Computed properties of Sc3Sb2Se (P-3m1)

Sc3Sb2Se was derived from Y3Sb2Se (P-3m1) by replacing Y by Sc.

Structure relaxed by r2SCAN in our DFT code. Relaxed separately: PBEsol (our DFT code).

Computing times, on virtual CPUs of a shared AMD EPYC server
Method | k-points | One run
r2SCAN (our DFT code) | 11×11×4 | 50 s on 1 CPU
PBEsol (our DFT code) | 11×11×4 | 28 s on 1 CPU
SCAN (VASP) | 11×11×4 | not given
TM (VASP) | 11×11×4 | not given
HSE06 (our DFT code) | 9×9×3 | 72 s on 4 CPUs
HSE12s+SOC (our DFT code) | 9×9×3 | 2.5 min on 16 CPUs
One run is the wall time to compute the 6-atom cell from scratch, at fixed geometry with those k-points, plus any analysis of its bands, orbitals and charges, which differs between methods.

The plasma energy is the unscreened one, from the bands' slopes on the Fermi surface, which was sampled on a fine grid of its own, and not on the k-mesh. It is not the plasmon's energy, which is shifted by transitions between bands. Among metals that have been measured, Drude fits to optical data mostly come within 10% of such values for simple and noble metals. They are up to about 40% lower for transition metals and their compounds, and lower still for strongly correlated ones. The mean over directions is a root mean square. The resistivity is only the part that phonons cause in a perfect, ordered crystal, by the Boltzmann equation with harmonic phonons and no thermal expansion. In tests, half of 74 compounds measured 1.1 to 2 times r2SCAN's value, or 1.2 to 2.1 times PBEsol's, in part from their defects. A quarter measured more, carbides often several times as much, and a few about a third less than was computed. The mean over directions is the inverse of the mean conductivity, and is near a polycrystal's value.

data_Sc3Sb2Se
_symmetry_space_group_name_H-M 'P-3m1'
_symmetry_Int_Tables_number 164
_cell_length_a 4.055
_cell_length_b 4.055
_cell_length_c 9.99
_cell_angle_alpha 90
_cell_angle_beta 90
_cell_angle_gamma 120
loop_
_atom_site_label
_atom_site_fract_x
_atom_site_fract_y
_atom_site_fract_z
Se1 0 0 0.5
Sc1 0 0 0
Sc2 0.3333 0.6667 0.3445
Sb1 0.6667 0.3333 0.1734

Property | Method and value
Formation energy (eV/atom) | r2SCAN gives −1.363, PBEsol gives −1.217
Volume per atom (Å³) | r2SCAN gives 23.71, PBEsol gives 22.78
Resistivity from phonons at 300 K (mean over directions), in μΩ cm | r2SCAN gives 32.4, PBEsol gives 31.1
Drude plasma energy (mean over directions), in eV | r2SCAN gives 3.37, PBEsol gives 3.42

It has no band gap in r2SCAN, and the states at the Fermi level are mainly Sc d. It has none in HSE06 or HSE12s+SOC either.

At 0 K, r2SCAN finds no imaginary vibration in a supercell of 192 atoms.